Relaxed structures: LaGaSe2

Films of LaGaSe2 were cut with (010) or (110) faces. Each has the bulk's composition, and bare surfaces. Indices refer to the conventional cell of the ordered crystal (Pmc21). The in-plane lattice was held at the bulk's, and all atoms relaxed.

LaGaSe2 (Pmc21), relaxed in PBEsol (VASP):
{"group": "Pmc2_1", "cell": {"a": 4.223, "b": 5.798, "c": 7.822}, "sites": [["Ga", "2b", 0.5, 0.4654, 0.1616], ["La", "2a", 0, 0.1286, 0.0001], ["Se", "2a", 0, 0.3758, 0.3615], ["Se", "2b", 0.5, 0.1136, 0.7209]]}

The (010) surface of LaGaSe2 (Pmc21), 11.6 Å film, relaxed in HSE06 (VASP):
16
Lattice="7.9755 0 0 0 4.2481 0 0 0 23.2789" pbc="T T F"
Se 2.021 2.124 6.275
La 0.101 0 6.912
Se 5.186 0 7.931
Ga 6.583 2.124 8.587
Ga 2.703 2.124 8.661
Se 1.182 0 9.532
La 4.019 0 10.782
Se 6.214 2.124 11.021
Se 2.227 2.124 12.258
La 0.031 0 12.497
Se 5.169 0 13.747
Ga 6.69 2.124 14.618
Ga 2.596 2.124 14.692
Se 1.198 0 15.348
La 4.089 0 16.367
Se 6.008 2.124 17.004

The (010) surface of LaGaSe2 (Pmc21), 11.6 Å film, relaxed in PBEsol (VASP):
16
Lattice="7.8221 0 0 0 4.223 0 0 0 23.2789" pbc="T T F"
Se 1.997 2.112 6.305
La 0.083 0 6.914
Se 5.054 0 7.955
Ga 6.491 2.112 8.623
Ga 2.677 2.112 8.687
Se 1.128 0 9.536
La 3.939 0 10.785
Se 6.1 2.112 11.054
Se 2.189 2.112 12.225
La 0.028 0 12.493
Se 5.04 0 13.743
Ga 6.588 2.112 14.592
Ga 2.58 2.112 14.656
Se 1.143 0 15.324
La 3.994 0 16.365
Se 5.908 2.112 16.974

The (010) surface of LaGaSe2 (Pmc21), 11.6 Å film, relaxed in r2SCAN (VASP):
16
Lattice="8.0149 0 0 0 4.2539 0 0 0 23.2789" pbc="T T F"
Se 2.036 2.127 6.277
La 0.107 0 6.901
Se 5.207 0 7.899
Ga 6.594 2.127 8.551
Ga 2.706 2.127 8.662
Se 1.201 0 9.527
La 4.041 0 10.768
Se 6.254 2.127 10.994
Se 2.247 2.127 12.285
La 0.033 0 12.511
Se 5.208 0 13.752
Ga 6.714 2.127 14.617
Ga 2.587 2.127 14.728
Se 1.2 0 15.38
La 4.114 0 16.378
Se 6.044 2.127 17.002

The (110) surface of LaGaSe2 (Pmc21), 10.2 Å film, relaxed in HSE06 (VASP):
24
Lattice="7.9755 0 0 0 7.2273 0 0 0 22.465" pbc="T T F"
Se 2.173 6.437 6.495
Se 1.115 3.006 6.608
Ga 7.438 1.204 7.479
La 3.734 4.201 7.61
Ga 2.679 1.175 7.821
La 7.966 5.35 8.277
Se 6.161 2.928 8.991
Se 5.071 6.427 9.065
Se 1.076 0.511 9.932
Se 2.139 4.049 10.03
La 3.926 1.569 10.736
Ga 6.511 5.594 11.023
Ga 2.524 6.069 11.442
La 7.913 2.866 11.729
Se 6.126 0.386 12.435
Se 5.063 3.924 12.533
Se 1.083 5.235 13.4
Se 2.173 1.507 13.474
La 3.978 6.312 14.188
Ga 6.667 3.26 14.644
La 7.722 0.234 14.855
Ga 3.451 3.232 14.986
Se 5.102 1.429 15.857
Se 6.161 5.226 15.97

The (110) surface of LaGaSe2 (Pmc21), 10.2 Å film, relaxed in PBEsol (VASP):
24
Lattice="7.8221 0 0 0 7.1733 0 0 0 22.465" pbc="T T F"
Se 2.118 6.385 6.511
Se 1.089 2.986 6.643
Ga 7.303 1.176 7.565
La 3.683 4.161 7.593
Ga 2.655 1.152 7.868
La 7.796 5.307 8.288
Se 6.033 2.914 9.058
Se 4.944 6.399 9.075
Se 1.03 0.49 9.941
Se 2.098 4 10.005
La 3.842 1.569 10.754
Ga 6.436 5.582 11.04
Ga 2.525 5.993 11.425
La 7.753 2.833 11.711
Se 6.009 0.402 12.46
Se 4.941 3.912 12.524
Se 2.122 1.488 13.407
Se 1.033 5.177 13.39
La 3.885 6.268 14.177
Ga 6.566 3.25 14.598
La 7.594 0.241 14.872
Ga 3.392 3.226 14.9
Se 5 1.416 15.822
Se 6.029 5.19 15.954

The (110) surface of LaGaSe2 (Pmc21), 10.2 Å film, relaxed in r2SCAN (VASP):
24
Lattice="8.0149 0 0 0 7.2489 0 0 0 22.465" pbc="T T F"
Se 2.194 6.454 6.488
Se 1.117 3.002 6.607
Ga 7.476 1.221 7.489
La 3.751 4.206 7.59
Ga 2.686 1.175 7.814
La 8.003 5.378 8.265
Se 6.192 2.929 8.981
Se 5.097 6.435 9.057
Se 1.084 0.513 9.927
Se 2.153 4.07 10.032
La 3.949 1.567 10.73
Ga 6.533 5.607 11.019
Ga 2.526 6.09 11.446
La 7.956 2.881 11.735
Se 6.161 0.378 12.433
Se 5.092 3.935 12.538
Se 1.09 5.262 13.408
Se 2.184 1.52 13.484
La 3.996 6.319 14.2
Ga 6.694 3.274 14.651
La 7.758 0.242 14.875
Ga 3.469 3.227 14.976
Se 5.124 1.447 15.858
Se 6.201 5.243 15.977
